Relaxed structures from a DFT study of Si on Hf's site in HfZrO4 (Cmmm)

They can include metastable forms and reference structures, such as a clean host or a free molecule. Learned potentials proposed many of the starting structures, and made any amorphous part.

A periodic cell (Hf11O48SiZr12, charge -1, net moment 1 μB), relaxed in HSE06:
72
Lattice="6.855 -6.8707 0 -6.855 -6.8707 0 0 0 -9.7154" pbc="T T T"
O -0.002 -12.525 -8.345
O -0.002 -1.218 -8.344
Zr -0.002 -10.413 -8.117
O -3.46 -8.977 -8.1
O 3.449 -8.977 -8.1
O -0.003 -8.222 -8.106
Zr -3.525 -6.872 -8.122
Zr 3.513 -6.872 -8.119
O -0.003 -5.521 -8.106
O -3.459 -4.767 -8.099
O 3.449 -4.766 -8.1
Zr -0.002 -3.331 -8.117
O -1.34 -10.34 -6.493
O 1.334 -10.338 -6.493
Hf 3.424 -10.307 -6.482
O -4.772 -6.872 -6.469
O -2.116 -6.872 -6.5
Hf -0.005 -6.872 -6.507
O 2.107 -6.872 -6.499
O 4.766 -6.872 -6.47
Hf 6.85 -6.872 -6.524
O -1.341 -3.403 -6.493
O 1.334 -3.405 -6.492
Hf 3.424 -3.437 -6.482
O -0.003 -12.391 -4.858
Zr -0.003 -10.333 -4.859
O -3.407 -8.981 -4.859
O 3.4 -8.98 -4.859
O -0.004 -8.204 -4.859
Zr -3.394 -6.872 -4.86
Zr 3.387 -6.872 -4.859
O -0.004 -5.54 -4.859
O -3.408 -4.763 -4.859
O 3.401 -4.763 -4.859
Zr -0.004 -3.411 -4.859
O -0.003 -1.353 -4.859
O 4.766 -6.872 -3.25
O -1.34 -10.339 -3.225
O 1.333 -10.34 -3.225
Hf 3.424 -10.307 -3.236
O -4.773 -6.872 -3.248
O -2.115 -6.872 -3.219
Hf -0.002 -6.871 -3.211
O 2.108 -6.872 -3.219
Hf 6.852 -6.872 -3.196
O -1.341 -3.404 -3.225
O 1.334 -3.403 -3.225
Hf 3.424 -3.437 -3.236
Zr -0.005 -10.411 -1.601
O -3.456 -8.977 -1.619
O 3.452 -8.977 -1.619
O -0.005 -8.222 -1.612
Zr -3.52 -6.872 -1.6
Zr 3.519 -6.872 -1.597
O -0.005 -5.522 -1.612
O -3.456 -4.766 -1.619
O 3.452 -4.767 -1.619
Zr -0.005 -3.331 -1.601
O -0.005 -12.525 -1.376
O -0.004 -1.218 -1.375
O -1.347 -10.293 -0.001
O 1.34 -10.293 -0.002
Hf 3.424 -10.307 -0.002
O -4.934 -6.871 -0.003
O -2.154 -6.872 -0.001
Hf -0.003 -6.872 -0.001
O 2.146 -6.872 -0.002
O 4.926 -6.872 0
O -1.347 -3.451 -0.001
O 1.34 -3.451 -0.002
Hf 3.424 -3.436 -0.002
Si -0.001 0 -0.003

A periodic cell (Hf11O48SiZr12, charge -2, net moment 2 μB), relaxed in HSE06:
72
Lattice="6.855 -6.8707 0 -6.855 -6.8707 0 0 0 -9.7154" pbc="T T T"
O 5.074 -6.872 -9.714
O 0.003 -12.49 -8.29
O 0.003 -1.256 -8.286
Zr -3.54 -6.872 -8.19
Zr 3.538 -6.872 -8.189
Zr 0.002 -10.371 -8.118
O -3.455 -8.986 -8.102
O 3.455 -8.986 -8.102
O 0.001 -8.232 -8.094
O 0.001 -5.512 -8.094
O -3.455 -4.758 -8.102
O 3.454 -4.758 -8.103
Zr 0.002 -3.371 -8.117
O -1.329 -10.358 -6.49
O 1.331 -10.357 -6.49
O -2.093 -6.872 -6.483
Hf 0 -6.872 -6.5
O 2.095 -6.872 -6.483
Hf -3.426 -3.437 -6.483
O -1.329 -3.387 -6.49
O 1.331 -3.388 -6.489
Hf 3.429 -3.437 -6.483
Hf 0 -0.003 -6.539
O -4.795 -6.871 -6.432
O 4.796 -6.872 -6.435
O 0.001 -12.415 -4.857
Zr 0.001 -10.328 -4.858
O -3.391 -8.994 -4.858
O 3.393 -8.994 -4.858
O 0.001 -8.222 -4.858
Zr -3.386 -6.872 -4.859
Zr 3.388 -6.872 -4.858
O 0.001 -5.523 -4.858
O -3.391 -4.75 -4.858
O 3.393 -4.75 -4.858
Zr 0.001 -3.417 -4.858
O 0.001 -1.329 -4.858
O -4.794 -6.872 -3.281
O 4.796 -6.872 -3.283
O -1.329 -10.357 -3.226
O 1.33 -10.358 -3.225
O -2.093 -6.872 -3.233
Hf 0.001 -6.872 -3.215
O 2.094 -6.872 -3.233
Hf -3.427 -3.437 -3.233
O -1.329 -3.387 -3.227
O 1.331 -3.386 -3.226
Hf 3.428 -3.437 -3.233
Hf 0.001 -0.002 -3.181
Zr 0 -10.371 -1.598
O -3.453 -8.986 -1.613
O 3.457 -8.986 -1.614
O 0 -8.232 -1.622
O 0 -5.512 -1.622
O -3.453 -4.758 -1.613
O 3.457 -4.758 -1.613
Zr 0 -3.37 -1.599
Zr -3.536 -6.872 -1.526
Zr 3.541 -6.872 -1.526
O -0.001 -12.49 -1.426
O -0.001 -1.255 -1.429
Si 0.001 -13.739 -0.003
O -1.338 -10.287 0
O 1.34 -10.287 -0.001
O -5.073 -6.872 -0.003
O -2.069 -6.873 0.001
Hf 0.001 -6.871 0
O 2.07 -6.873 -0.002
O -1.337 -3.457 0
O 1.339 -3.457 -0.001
Hf -3.426 -3.437 0
Hf 3.428 -3.437 0

A periodic cell (Hf11O48SiZr12, charge +1, net moment 1 μB), relaxed in HSE06:
72
Lattice="6.855 -6.8707 0 -6.855 -6.8707 0 0 0 -9.7154" pbc="T T T"
O -0.026 -12.521 -8.344
O -0.027 -1.223 -8.341
Zr -0.012 -10.367 -8.121
O -3.467 -8.956 -8.116
O 3.437 -8.979 -8.093
O -0.001 -8.213 -8.1
Zr 3.498 -6.872 -8.103
O -0.001 -5.531 -8.1
O -3.467 -4.788 -8.116
O 3.437 -4.765 -8.094
Zr -0.012 -3.377 -8.121
Zr -3.345 -6.872 -8.033
O -1.341 -10.357 -6.492
O 1.317 -10.375 -6.496
Hf 3.412 -10.309 -6.48
Hf -6.84 -6.873 -6.536
O -4.759 -6.872 -6.493
O -2.088 -6.872 -6.472
Hf 0.053 -6.872 -6.489
O 2.134 -6.872 -6.497
O 4.796 -6.872 -6.475
O -1.341 -3.387 -6.492
O 1.317 -3.369 -6.496
Hf 3.412 -3.435 -6.48
O 0.014 -12.442 -4.859
Zr -0.013 -10.325 -4.86
O -3.406 -8.97 -4.859
O 3.387 -8.983 -4.859
O 0.025 -8.211 -4.859
Zr -3.462 -6.872 -4.86
Zr 3.44 -6.872 -4.859
O 0.025 -5.533 -4.859
O -3.406 -4.773 -4.859
O 3.387 -4.761 -4.859
Zr -0.013 -3.419 -4.859
O 0.014 -1.302 -4.859
O -1.341 -10.356 -3.227
O 1.317 -10.376 -3.223
Hf 3.412 -10.309 -3.239
Hf -6.839 -6.871 -3.182
O -4.757 -6.872 -3.225
O -2.088 -6.872 -3.247
Hf 0.053 -6.872 -3.23
O 2.134 -6.872 -3.222
O 4.796 -6.872 -3.244
O -1.341 -3.388 -3.227
O 1.316 -3.368 -3.223
Hf 3.412 -3.435 -3.239
Zr -3.344 -6.872 -1.684
Zr -0.012 -10.365 -1.598
O -3.466 -8.956 -1.603
O 3.437 -8.979 -1.625
O -0.001 -8.212 -1.619
Zr 3.499 -6.872 -1.615
O -0.001 -5.531 -1.619
O -3.466 -4.788 -1.603
O 3.437 -4.765 -1.625
Zr -0.012 -3.377 -1.597
O -0.027 -12.521 -1.376
O -0.027 -1.223 -1.376
O -1.35 -10.28 -0.002
O 1.326 -10.283 -0.002
Hf 3.416 -10.296 -0.002
O -5.07 -6.872 -0.001
O -2.136 -6.872 -0.001
Hf 0.038 -6.871 -0.001
O 2.155 -6.872 -0.002
O 4.914 -6.872 -0.002
Si 6.702 -6.871 -0.001
O -1.351 -3.464 -0.001
O 1.326 -3.461 -0.002
Hf 3.416 -3.448 -0.001

A periodic cell (Hf11O48SiZr12, charge +4), relaxed in HSE06:
72
Lattice="6.855 -6.8707 0 -6.855 -6.8707 0 0 0 -9.7154" pbc="T T T"
O -1.328 -10.335 -9.684
O 1.324 -10.304 -9.713
Hf 3.425 -10.299 -9.714
O -2.157 -6.899 -9.698
O -1.319 -3.385 -9.673
O 1.309 -3.435 -9.708
O 0.449 -0.556 -8.919
O -5.631 -6.232 -8.777
Zr 0.021 -10.19 -8.091
O 3.403 -8.966 -8.113
O -3.446 -8.939 -8.129
O -0.011 -8.187 -8.093
Zr 3.38 -6.875 -8.099
O -0.02 -5.63 -8.092
O -3.425 -4.788 -8.085
O 3.403 -4.779 -8.097
Zr 0.011 -3.691 -8.112
Zr -3.263 -6.865 -7.951
O 0.437 -12.348 -7.92
O 4.853 -6.927 -6.577
O -1.318 -10.367 -6.505
Hf -3.433 -10.294 -6.483
Hf 3.42 -10.273 -6.473
O -4.75 -7.02 -6.455
O 2.139 -6.898 -6.48
O -1.304 -3.321 -6.532
O 1.309 -3.34 -6.522
O 1.332 -10.202 -6.434
O -2.053 -6.888 -6.426
Hf 0.083 -6.939 -6.423
Hf 0.024 -0.048 -6.346
O 0.02 -12.463 -4.918
Zr -3.489 -6.892 -4.854
Zr 3.538 -6.88 -4.878
O 0.034 -5.553 -4.891
O -3.427 -4.791 -4.895
O 3.41 -4.779 -4.89
Zr -0.02 -3.466 -4.858
Zr -0.014 -10.282 -4.847
O -3.389 -8.992 -4.834
O 3.455 -8.98 -4.824
O -0.002 -8.217 -4.821
O 0.016 -1.322 -4.782
O -2.042 -6.868 -3.294
Hf 0.062 -6.852 -3.258
O 2.115 -6.876 -3.311
Hf -6.814 -6.834 -3.27
O 1.301 -10.453 -3.217
O -1.333 -10.407 -3.21
O -4.743 -6.859 -3.18
O 4.789 -6.815 -3.225
Hf -3.443 -3.48 -3.24
O -1.34 -3.509 -3.242
Hf 3.418 -3.473 -3.241
O 1.309 -3.44 -3.228
Zr -3.207 -6.886 -1.754
O -0.021 -8.24 -1.652
Zr 3.322 -6.885 -1.694
Zr -0.016 -10.334 -1.588
O 3.408 -8.996 -1.645
O -3.461 -8.95 -1.608
O -0.035 -5.582 -1.6
O -3.44 -4.828 -1.572
O 3.398 -4.789 -1.604
Zr -0.014 -3.499 -1.622
O -0.184 -1.331 -1.634
O -0.056 -12.603 -1.408
Si 6.326 -7.035 -0.555
O 4.807 -6.946 -0.058
Hf 0 -6.95 -0.043
O 2.079 -6.894 -0.017
Hf 3.419 -3.44 -0.001

A periodic cell (Hf11O48SiZr12, charge -2), relaxed in HSE06:
72
Lattice="6.855 -6.8707 0 -6.855 -6.8707 0 0 0 -9.7154" pbc="T T T"
Hf 0.025 -6.87 -9.705
Zr -3.446 -6.87 -8.151
Zr -0.009 -10.323 -8.094
O -3.437 -8.989 -8.102
O 3.456 -8.974 -8.117
O 0.016 -8.177 -8.095
Zr 3.49 -6.87 -8.14
O 0.016 -5.564 -8.096
O -3.436 -4.751 -8.102
O 3.456 -4.766 -8.117
Zr -0.009 -3.417 -8.094
O -0.056 -12.225 -7.795
O -0.055 -1.516 -7.792
Hf -6.835 -6.87 -6.556
Hf -3.427 -10.304 -6.484
O 1.354 -10.217 -6.457
O -4.737 -6.87 -6.49
O -2.072 -6.87 -6.454
Hf 0.001 -6.87 -6.486
O 2.113 -6.87 -6.532
O 4.745 -6.87 -6.487
O 1.354 -3.524 -6.457
Hf -3.427 -3.436 -6.484
O -1.358 -10.193 -6.438
O -1.358 -3.548 -6.438
Zr 0.004 -10.312 -4.875
O -3.473 -8.977 -4.862
O 3.441 -8.977 -4.862
Zr -3.425 -6.87 -4.876
Zr 3.415 -6.87 -4.905
O -3.473 -4.763 -4.862
O 3.441 -4.764 -4.862
Zr 0.004 -3.428 -4.875
O -0.007 -12.388 -4.841
O 0.033 -8.197 -4.846
O 0.032 -5.544 -4.846
O -0.007 -1.352 -4.84
O -2.076 -6.87 -3.285
O 2.078 -6.87 -3.28
O 4.73 -6.87 -3.285
Hf 6.849 -6.87 -3.294
O -1.348 -3.467 -3.25
O -1.348 -10.275 -3.25
O 1.329 -10.327 -3.221
Hf 3.421 -10.31 -3.25
O -4.767 -6.87 -3.235
Hf -0.017 -6.87 -3.241
O 1.329 -3.415 -3.221
Hf 3.421 -3.431 -3.25
Zr 3.398 -6.87 -1.68
O -0.153 -12.455 -1.648
Zr -0.024 -10.335 -1.621
O -3.407 -8.985 -1.637
O 3.407 -8.979 -1.636
O 0.016 -8.216 -1.625
Zr -3.426 -6.87 -1.597
O 0.016 -5.525 -1.625
O -3.407 -4.755 -1.637
O 3.406 -4.762 -1.636
Zr -0.025 -3.405 -1.622
O -0.153 -1.286 -1.65
Si 6.575 -6.87 -0.346
O 4.759 -6.87 -0.113
O -1.35 -10.292 -0.013
O 1.328 -10.325 -0.022
Hf 3.414 -10.316 -0.014
O -4.582 -6.87 -0.026
O -2.02 -6.87 -0.011
O 2.118 -6.87 -0.014
O -1.35 -3.448 -0.013
O 1.328 -3.415 -0.022
Hf 3.414 -3.425 -0.014

A periodic cell (Hf11O48SiZr12, charge +4), relaxed in DD-RSH-CAM:
72
Lattice="6.855 -6.8707 0 -6.855 -6.8707 0 0 0 -9.7154" pbc="T T T"
O -1.322 -10.325 -9.684
O -2.167 -6.897 -9.699
O -1.314 -3.413 -9.674
O 1.304 -3.439 -9.704
O 0.428 -0.504 -8.938
O -5.661 -6.211 -8.767
Zr 0.022 -10.178 -8.091
O 3.414 -8.972 -8.114
O -3.444 -8.942 -8.122
O -0.009 -8.182 -8.091
Zr 3.386 -6.881 -8.099
O -0.017 -5.639 -8.092
O -3.426 -4.791 -8.085
O 3.413 -4.782 -8.103
Zr 0.011 -3.713 -8.109
O 0.421 -12.336 -7.914
Zr -3.263 -6.866 -7.949
O 4.852 -6.921 -6.569
O -1.31 -10.367 -6.499
Hf 3.42 -10.282 -6.473
O -4.748 -6.999 -6.454
O 2.146 -6.899 -6.486
O -1.298 -3.356 -6.529
O 1.309 -3.375 -6.525
Hf 3.424 -3.434 -6.482
O 1.331 -10.204 -6.435
O -2.059 -6.888 -6.43
Hf 0.085 -6.932 -6.424
Hf -6.83 -6.881 -6.336
O 0.023 -12.461 -4.886
Zr -3.488 -6.895 -4.854
Zr 3.53 -6.884 -4.875
O 0.04 -5.558 -4.886
O -3.437 -4.791 -4.887
O 3.419 -4.781 -4.884
Zr -0.012 -3.467 -4.858
Zr -0.005 -10.276 -4.843
O -3.401 -8.994 -4.843
O 3.461 -8.984 -4.832
O 0.002 -8.212 -4.827
O 0.02 -1.321 -4.807
Hf -6.814 -6.865 -3.266
O -2.045 -6.873 -3.293
Hf 0.061 -6.857 -3.263
O 2.117 -6.881 -3.307
O -1.328 -10.385 -3.21
O 1.301 -10.425 -3.211
O -4.737 -6.873 -3.182
O 4.783 -6.835 -3.23
Hf -3.438 -3.473 -3.242
O -1.33 -3.502 -3.245
Hf 3.419 -3.47 -3.242
O 1.305 -3.433 -3.224
Zr -3.201 -6.887 -1.758
Zr 3.321 -6.889 -1.694
Zr -0.018 -10.324 -1.59
O -3.453 -8.952 -1.606
O 3.412 -8.998 -1.64
O -0.019 -8.231 -1.647
O -0.027 -5.588 -1.602
O -3.435 -4.827 -1.582
O 3.399 -4.787 -1.608
Zr -0.017 -3.504 -1.619
O -0.194 -1.33 -1.616
O -0.078 -12.613 -1.429
Si 6.31 -7.025 -0.564
O 4.8 -6.949 -0.071
O 1.321 -10.3 0.001
Hf 0.003 -6.951 -0.04
O 2.086 -6.894 -0.016
Hf -3.429 -3.436 0
Hf 3.42 -3.44 0

A periodic cell (Hf11O48SiZr12, charge +2), relaxed in DD-RSH-CAM:
72
Lattice="6.855 -6.8707 0 -6.855 -6.8707 0 0 0 -9.7154" pbc="T T T"
O -1.327 -10.308 -9.678
O -2.189 -6.856 -9.711
O 4.912 -6.866 -9.708
O -5.495 -6.469 -9.205
O 0.286 -12.641 -8.474
O -0.184 -1.277 -8.319
Zr 0.042 -10.157 -8.123
O 3.425 -8.972 -8.107
O -3.472 -8.939 -8.126
O 0.015 -8.169 -8.108
Zr 3.446 -6.869 -8.101
O -0.01 -5.539 -8.104
O -3.435 -4.761 -8.094
O 3.431 -4.759 -8.103
Zr -0.024 -3.393 -8.128
Zr -3.385 -6.837 -8.026
O -1.311 -10.371 -6.533
Hf -3.434 -10.296 -6.495
O 1.323 -10.349 -6.501
Hf 3.432 -10.292 -6.478
O -4.784 -6.896 -6.476
O -2.115 -6.855 -6.493
O 2.131 -6.865 -6.495
Hf 0.042 -6.829 -6.467
O 4.801 -6.835 -6.502
O -1.325 -3.395 -6.473
O 1.313 -3.362 -6.501
Hf -0.004 -0.171 -6.457
O 0.016 -12.485 -4.869
Zr -0.007 -10.363 -4.871
O -3.402 -8.966 -4.869
O 3.408 -8.967 -4.859
O 0.029 -8.223 -4.887
Zr -3.49 -6.864 -4.89
Zr 3.47 -6.857 -4.867
O -3.423 -4.765 -4.862
O 3.403 -4.749 -4.867
O 0.042 -5.559 -4.85
Zr 0 -3.47 -4.848
O 0.012 -1.341 -4.837
O -2.045 -6.875 -3.311
Hf 0.025 -13.707 -3.162
O -1.328 -10.361 -3.239
O 1.303 -10.384 -3.218
Hf -3.434 -10.294 -3.245
Hf 3.413 -10.293 -3.241
Hf 0.099 -6.95 -3.244
O -4.73 -6.873 -3.202
O 2.156 -6.878 -3.23
O 4.801 -6.885 -3.25
O -1.329 -3.404 -3.229
O 1.322 -3.385 -3.218
Zr -3.21 -6.858 -1.778
Zr -0.032 -10.413 -1.589
O 3.451 -8.973 -1.621
O -3.443 -8.935 -1.604
O -0.032 -8.213 -1.607
Zr 3.496 -6.862 -1.633
O -0.009 -5.556 -1.647
O -3.447 -4.792 -1.622
O 3.451 -4.755 -1.627
Zr -0.008 -3.43 -1.605
O -0.11 -12.562 -1.429
O -0.005 -1.249 -1.349
Si 6.6 -7.025 -0.068
O 1.329 -10.273 -0.02
O 2.143 -6.856 -0.02
Hf 0.037 -6.824 -0.031
O -1.343 -3.501 -0.021
O 1.323 -3.465 -0.004
Hf -3.428 -3.436 -0.01
Hf 3.42 -3.434 -0.003

A periodic cell (Hf11O48SiZr12, charge +1, net moment 1 μB), relaxed in DD-RSH-CAM:
72
Lattice="6.855 -6.8707 0 -6.855 -6.8707 0 0 0 -9.7154" pbc="T T T"
O 0.037 -12.528 -8.353
O 0.038 -1.218 -8.348
Zr 0.011 -10.369 -8.126
O -3.443 -8.981 -8.096
O 3.456 -8.957 -8.115
O -0.006 -8.209 -8.1
Zr -3.505 -6.872 -8.1
O -0.006 -5.536 -8.099
O -3.443 -4.762 -8.096
O 3.456 -4.787 -8.115
Zr 0.011 -3.376 -8.126
Zr 3.323 -6.872 -8.024
O -1.316 -10.379 -6.5
O 1.331 -10.357 -6.493
Hf -3.418 -10.307 -6.482
O -4.799 -6.871 -6.476
O -2.148 -6.872 -6.493
Hf -0.067 -6.872 -6.488
O 2.086 -6.872 -6.465
O 4.751 -6.871 -6.499
Hf 6.839 -6.874 -6.542
Hf -3.418 -3.438 -6.482
O -1.316 -3.366 -6.499
O 1.331 -3.388 -6.492
O -0.019 -12.441 -4.858
Zr 0.004 -10.326 -4.86
O -3.398 -8.987 -4.86
O 3.407 -8.974 -4.859
O -0.032 -8.206 -4.859
Zr -3.453 -6.872 -4.859
Zr 3.467 -6.872 -4.86
O -0.032 -5.537 -4.859
O -3.398 -4.757 -4.859
O 3.406 -4.77 -4.859
Zr 0.004 -3.417 -4.859
O -0.019 -1.303 -4.861
O 2.087 -6.872 -3.253
O -1.316 -10.377 -3.22
O 1.331 -10.356 -3.227
Hf -3.418 -10.305 -3.237
O -4.799 -6.873 -3.243
O -2.148 -6.872 -3.226
Hf -0.066 -6.871 -3.231
O 4.751 -6.872 -3.22
Hf 6.84 -6.869 -3.175
Hf -3.418 -3.438 -3.237
O -1.316 -3.365 -3.219
O 1.33 -3.386 -3.226
Zr 3.323 -6.872 -1.693
Zr 0.01 -10.367 -1.593
O -3.443 -8.981 -1.622
O 3.456 -8.957 -1.603
O -0.006 -8.208 -1.619
Zr -3.505 -6.872 -1.618
O -0.006 -5.535 -1.619
O -3.443 -4.762 -1.623
O 3.456 -4.786 -1.604
Zr 0.01 -3.375 -1.592
O 0.038 -12.526 -1.371
O 0.036 -1.216 -1.366
Hf -3.425 -10.296 -0.002
O -1.328 -10.292 -0.002
O 1.342 -10.275 -0.002
Si -6.686 -6.872 -0.002
O -4.913 -6.872 -0.002
O -2.171 -6.872 -0.001
Hf -0.049 -6.872 -0.001
O 2.129 -6.872 -0.002
O 5.042 -6.872 -0.002
O -1.328 -3.452 -0.001
O 1.342 -3.468 -0.002
Hf -3.425 -3.448 -0.002

A periodic cell (Hf11O48SiZr12), relaxed in DD-RSH-CAM:
72
Lattice="6.855 -6.8707 0 -6.855 -6.8707 0 0 0 -9.7154" pbc="T T T"
O -0.003 -12.523 -8.333
O -0.003 -1.222 -8.328
Zr -0.003 -10.38 -8.12
O -3.454 -8.98 -8.099
O 3.446 -8.98 -8.099
O -0.003 -8.215 -8.104
Zr -3.521 -6.872 -8.12
Zr 3.512 -6.872 -8.121
O -0.003 -5.53 -8.104
O -3.454 -4.763 -8.099
O 3.446 -4.764 -8.099
Zr -0.003 -3.367 -8.121
O -1.327 -10.368 -6.492
O 1.32 -10.367 -6.492
Hf 3.423 -10.307 -6.482
O -4.784 -6.872 -6.472
O -2.126 -6.871 -6.503
Hf -0.004 -6.874 -6.502
O 2.119 -6.872 -6.502
O 4.777 -6.871 -6.474
O -1.327 -3.377 -6.492
O 1.319 -3.378 -6.492
Hf 3.423 -3.436 -6.482
Hf -0.004 -0.004 -6.534
O -0.004 -12.437 -4.858
Zr -0.004 -10.321 -4.86
O -3.399 -8.981 -4.86
O 3.392 -8.981 -4.859
O -0.004 -8.208 -4.859
Zr -3.398 -6.872 -4.86
Zr 3.392 -6.872 -4.859
O -0.003 -5.536 -4.859
O -3.399 -4.762 -4.859
O 3.392 -4.762 -4.859
Zr -0.004 -3.423 -4.859
O -0.005 -1.307 -4.861
O -1.327 -10.366 -3.227
O 1.32 -10.366 -3.227
Hf 3.423 -10.307 -3.236
O -4.784 -6.872 -3.246
O -2.125 -6.871 -3.216
Hf -0.003 -6.871 -3.217
O 2.119 -6.872 -3.216
O 4.777 -6.872 -3.245
Hf 6.852 -6.869 -3.186
O -1.327 -3.377 -3.226
O 1.32 -3.377 -3.226
Hf 3.424 -3.435 -3.237
Zr -0.003 -10.375 -1.598
O -3.453 -8.98 -1.619
O 3.447 -8.98 -1.62
O -0.004 -8.214 -1.614
Zr -3.519 -6.871 -1.601
Zr 3.514 -6.872 -1.597
O -0.004 -5.53 -1.613
O -3.453 -4.763 -1.619
O 3.447 -4.763 -1.62
Zr -0.004 -3.364 -1.597
O -0.004 -12.523 -1.388
O -0.004 -1.221 -1.386
O -1.334 -10.287 -0.002
O 1.327 -10.286 -0.002
Hf 3.424 -10.307 -0.002
O -4.956 -6.871 -0.001
O -2.167 -6.872 -0.001
Hf -0.004 -6.872 -0.001
O 2.158 -6.872 -0.002
O 4.947 -6.871 -0.001
O -1.334 -3.457 -0.001
O 1.327 -3.457 -0.002
Hf 3.424 -3.437 -0.002
Si -0.001 0 -0.003

A periodic cell (Hf11O48SiZr12, charge -1, net moment 1 μB), relaxed in DD-RSH-CAM:
72
Lattice="6.855 -6.8707 0 -6.855 -6.8707 0 0 0 -9.7154" pbc="T T T"
O -0.002 -12.527 -8.359
O -0.002 -1.217 -8.358
Zr -0.002 -10.414 -8.122
O -3.459 -8.98 -8.099
O 3.45 -8.981 -8.099
O -0.003 -8.215 -8.105
Zr -3.522 -6.872 -8.123
Zr 3.511 -6.872 -8.123
O -0.003 -5.528 -8.105
O -3.459 -4.763 -8.099
O 3.45 -4.763 -8.099
Zr -0.002 -3.33 -8.122
O -1.334 -10.34 -6.496
O 1.327 -10.339 -6.496
Hf 3.424 -10.308 -6.483
O -4.772 -6.872 -6.471
O -2.122 -6.872 -6.499
Hf -0.004 -6.872 -6.503
O 2.115 -6.872 -6.498
O 4.764 -6.872 -6.472
Hf 6.851 -6.872 -6.528
O -1.334 -3.403 -6.496
O 1.327 -3.405 -6.496
Hf 3.424 -3.436 -6.483
O -0.004 -12.392 -4.857
Zr -0.004 -10.335 -4.86
O -3.413 -8.983 -4.859
O 3.405 -8.983 -4.859
O -0.004 -8.203 -4.859
Zr -3.395 -6.872 -4.861
Zr 3.387 -6.872 -4.859
O -0.004 -5.541 -4.859
O -3.412 -4.761 -4.859
O 3.405 -4.761 -4.859
Zr -0.004 -3.409 -4.859
O -0.004 -1.352 -4.858
O -1.334 -10.339 -3.222
O 1.326 -10.34 -3.222
Hf 3.424 -10.306 -3.235
O -4.772 -6.872 -3.247
O -2.122 -6.872 -3.22
Hf -0.002 -6.872 -3.216
O 2.114 -6.872 -3.22
O 4.765 -6.872 -3.248
Hf 6.852 -6.872 -3.192
O -1.334 -3.404 -3.222
O 1.326 -3.403 -3.221
Hf 3.423 -3.437 -3.236
Zr -0.005 -10.411 -1.595
O -3.457 -8.981 -1.62
O 3.452 -8.98 -1.62
O -0.004 -8.215 -1.613
Zr -3.517 -6.872 -1.597
Zr 3.514 -6.872 -1.595
O -0.004 -5.529 -1.613
O -3.457 -4.763 -1.62
O 3.452 -4.763 -1.62
Zr -0.005 -3.331 -1.595
O -0.004 -12.527 -1.363
O -0.004 -1.217 -1.363
O -1.342 -10.292 -0.001
O 1.335 -10.292 -0.002
Hf 3.424 -10.307 -0.001
O -4.919 -6.871 -0.003
O -2.158 -6.872 -0.001
Hf -0.003 -6.872 -0.001
O 2.149 -6.872 -0.002
O 4.91 -6.872 -0.002
O -1.343 -3.452 -0.001
O 1.335 -3.452 -0.002
Hf 3.424 -3.437 -0.001
Si -0.001 0 -0.003

A periodic cell (Hf11O48SiZr12, charge -2, net moment 2 μB), relaxed in DD-RSH-CAM:
72
Lattice="6.855 -6.8707 0 -6.855 -6.8707 0 0 0 -9.7154" pbc="T T T"
O 0.002 -12.494 -8.292
O 0.002 -1.251 -8.289
Zr -3.539 -6.872 -8.193
Zr 3.54 -6.872 -8.192
Zr 0.001 -10.371 -8.12
O -3.459 -8.99 -8.105
O 3.459 -8.99 -8.104
O 0.001 -8.229 -8.093
O 0.001 -5.516 -8.093
O -3.458 -4.754 -8.105
O 3.458 -4.755 -8.105
Zr 0.001 -3.371 -8.118
O -1.324 -10.357 -6.491
O 1.326 -10.356 -6.491
O -2.097 -6.872 -6.473
Hf 0 -6.872 -6.499
O 2.1 -6.872 -6.475
Hf -3.427 -3.437 -6.483
O -1.325 -3.388 -6.49
O 1.326 -3.389 -6.49
Hf 3.429 -3.437 -6.483
Hf 0 -0.003 -6.541
O -4.794 -6.872 -6.435
O 4.795 -6.872 -6.438
O 0.001 -12.416 -4.857
Zr 0.001 -10.329 -4.858
O -3.395 -8.998 -4.858
O 3.397 -8.998 -4.858
O 0.001 -8.221 -4.858
Zr -3.393 -6.872 -4.859
Zr 3.395 -6.872 -4.858
O 0.001 -5.523 -4.858
O -3.396 -4.747 -4.858
O 3.398 -4.747 -4.858
Zr 0.001 -3.417 -4.858
O 0.001 -1.328 -4.858
O -4.793 -6.872 -3.278
O 4.795 -6.872 -3.28
O -1.324 -10.356 -3.225
O 1.326 -10.357 -3.225
O -2.099 -6.872 -3.241
Hf 0.001 -6.872 -3.217
O 2.099 -6.872 -3.242
Hf -3.427 -3.437 -3.233
O -1.325 -3.388 -3.226
O 1.327 -3.387 -3.226
Hf 3.428 -3.437 -3.233
Hf 0.001 -0.002 -3.179
Zr 0 -10.371 -1.596
O -3.457 -8.99 -1.611
O 3.46 -8.99 -1.611
O 0.001 -8.229 -1.623
O 0.001 -5.515 -1.622
O -3.457 -4.754 -1.611
O 3.46 -4.754 -1.611
Zr 0 -3.37 -1.598
Zr -3.538 -6.872 -1.524
Zr 3.541 -6.872 -1.523
O -0.001 -12.495 -1.423
O 0 -1.25 -1.426
Si 0.001 -13.739 -0.003
O -1.333 -10.287 0
O 1.335 -10.287 0
O -5.081 -6.872 -0.002
O -2.07 -6.872 -0.001
Hf 0.001 -6.871 0
O 2.072 -6.872 -0.001
O 5.082 -6.872 0.001
O -1.331 -3.457 0
O 1.333 -3.457 0
Hf -3.426 -3.436 0
Hf 3.428 -3.437 0
